Sr8SnPbO12 (R-3)

This crystal was derived from Sr4SnO6 (R-3c) by replacing 50% of the Sn by Pb in an ordered pattern.

r2SCAN: meta-GGA DFT (VASP), gave the structure
HSE06: hybrid DFT (VASP), at the r2SCAN geometry
PBEsol: plane-wave DFT (VASP), relaxed for itself

Computing times, on virtual CPUs of a shared Intel Xeon server
Method | k-points | One run
r2SCAN (VASP) | 3×3×3 | 4.4 min on 2 CPUs
PBEsol (VASP) | 3×3×3 | 5.2 min on 1 CPU
MS2 (VASP) | 3×3×3 | 2.5 min on 6 CPUs
MN15 (VASP) | 2×2×2 | 6.4 min on 16 CPUs
HSE06 (VASP) | 2×2×2 | 4.4 min on 16 CPUs
One run is the wall time to compute the 22-atom cell from scratch, at fixed geometry with those k-points, plus any analysis of its bands, orbitals and charges, which differs between methods.

Spin-orbit coupling is left out of the properties listed below, though the crystal holds Pb. Optical values are for the mean permittivity over polarisations, from direct transitions, broadened by 0.1 eV or more, and lack excitons, local fields and phonons. They have a k-mesh of their own (6×6×6), which can leave them a few per cent off. For HSE06 they come from the transitions of r2SCAN, all moved by the difference between the direct gaps, which can jump by a few tenths of an eV where that gap changes its k-point or its bands. The onset of absorption is not the band gap. In tests on known crystals, it was typically 23% too low in PBEsol and 8% too low in r2SCAN, but 9% too high with the hybrid HSE06. In tests on transparent crystals, the index at 589 nm was typically 11% too high in PBEsol and 6% too high in r2SCAN, and 3 or 4% off with the hybrid HSE06.

Band gap (eV): r2SCAN gives 2.83, HSE06 gives 3.75, PBEsol gives 2.35
Formation energy (eV/atom): r2SCAN gives −2.651, PBEsol gives −2.492
Volume per atom (Å³): r2SCAN gives 15.85, PBEsol gives 15.57
Onset of strong absorption (10 per μm), in eV: r2SCAN gives 3.54, HSE06 gives 4.46, PBEsol gives 3.12
Reflectance at 589 nm (%): r2SCAN gives 11.7, HSE06 gives 10.1, PBEsol gives 14.4
Refractive index at 589 nm: r2SCAN gives 2.04, HSE06 gives 1.93, PBEsol gives 2.22

In r2SCAN the valence edge is mainly O p; the conduction edge is mainly O p and Pb s. MN15 typically makes a semiconductor's gap 1.1 eV too wide. The hybrid MN15 in the program VASP disagrees on the band gap, giving 5.22 eV.

At 0 K, the machine-learned potential MACE-MPA-0 finds no imaginary vibration at the zone centre.

data_Sr8SnPbO12
_symmetry_space_group_name_H-M 'R-3'
_symmetry_Int_Tables_number 148
_cell_length_a 9.983
_cell_length_b 9.983
_cell_length_c 12.12
_cell_angle_alpha 90
_cell_angle_beta 90
_cell_angle_gamma 120
loop_
_atom_site_label
_atom_site_fract_x
_atom_site_fract_y
_atom_site_fract_z
O1 0.029 0.1846 0.3988
O2 0.1919 0.0285 0.1057
Sr1 0 0 0.2504
Sr2 0.0023 0.3608 0.2509
Pb1 0 0 0
Sn1 0 0 0.5